Crystal record: C10H10Br4N2Pt (C2/m)

This crystal was built from C10H10Cl4N2Pt (C2/m) by replacing Cl by Br.

The geometry is from rVV10 (our DFT code, 420 eV cutoff) under symmetry constraints. Single-point runs followed with G0W0@HSE06 (VASP). Values from the machine-learned potential PET-MAD-S 1.6+D3(BJ) follow a separate relaxation.

Computing times, on virtual CPUs of a shared AMD EPYC server
Method | k-points | One run
rVV10 (our DFT code) | 4×4×5 | 62 s on 1 CPU
r2SCAN+D3(BJ) (our DFT code) | 4×4×5 | 50 s on 1 CPU
HISS (our DFT code) | 2×2×3 | 91 s on 1 CPU
HSE06+D3(BJ) (our DFT code) | 2×2×3 | 85 s on 1 CPU
G0W0@HSE06 (VASP) | 2×2×2 | not given
evGW0@r2SCAN (VASP) | 2×2×2 | not given
G0W0+BSE (VASP) | 4×4×5 | not given
PET-MAD-S 1.6+D3(BJ) | n/a | under 1 s on 1 CPU
One run is the wall time to compute the 27-atom cell from scratch, at fixed geometry with those k-points, plus any analysis of its bands, orbitals and charges, which differs between methods. Semilocal runs correct the energies, forces and stresses of HISS (our DFT code) and HSE06+D3(BJ) (our DFT code) for a coarse k-mesh, and a single run's time leaves them out. The time of a method with +BSE in its name includes its semilocal bands and screening, but not the run whose gap it borrows.

The G0W0@HSE06 gap is rough, as its basis and k-mesh aren't fully converged. Spin-orbit coupling is left out of the properties listed below, though the crystal holds Pt. The formation energy's elemental references include the Br2 molecule and diamond-cubic C.

Monoclinic, C2/m (No. 12), with a = 10.335 Å, b = 12.231 Å, c = 6.824 Å, β = 127.5°
H 8j (0.0549, 0.1781, 0.179), 8j (0.2954, 0.3301, 0.365), 4i (0.7252, 0, 0.168)
C 4i (0.0431, 0, 0.135), 8j (0.0864, 0.0986, 0.268), 8j (0.1701, 0.0967, 0.522)
N 4i (0.2092, 0, 0.641)
Br 8j (0.3855, 0.1441, 0.177)
Pt 2d (0, 1/2, 1/2)

Property | rVV10 | G0W0@HSE06 | PET-MAD-S 1.6+D3(BJ)
Band gap (eV) | 0.60 | 3.02 | n/a
Formation energy (eV/atom) | −0.244 | n/a | −0.208
Volume per atom (Å³) | 12.67 | n/a | 12.35
Harmonic-mean electron mass (m_e) | 2.745 | n/a | n/a

In rVV10 the gap is nearly direct; the valence edge is mainly Pt d and Br p; the conduction edge is mainly C p and N p. The self-consistent evGW0@r2SCAN in the program VASP gives a band gap of 2.84 eV. Excitons were added by the Bethe-Salpeter equation (G0W0+BSE, in VASP), on r2SCAN bands moved rigidly to the gap of G0W0@HSE06. In tests, such excitons' binding energies lay 10 to 90% above those of published calculations. The ions are held still. In a polar crystal their screening weakens the real binding, at times severalfold if it is well under 1 eV. In G0W0+BSE, the lowest direct exciton's binding energy is 0.70 eV. The binding energy counts from the smallest direct gap, and that exciton is dark or weak.

At 0 K, r2SCAN+D3(BJ) in our DFT code finds almost no stiffness against one strain.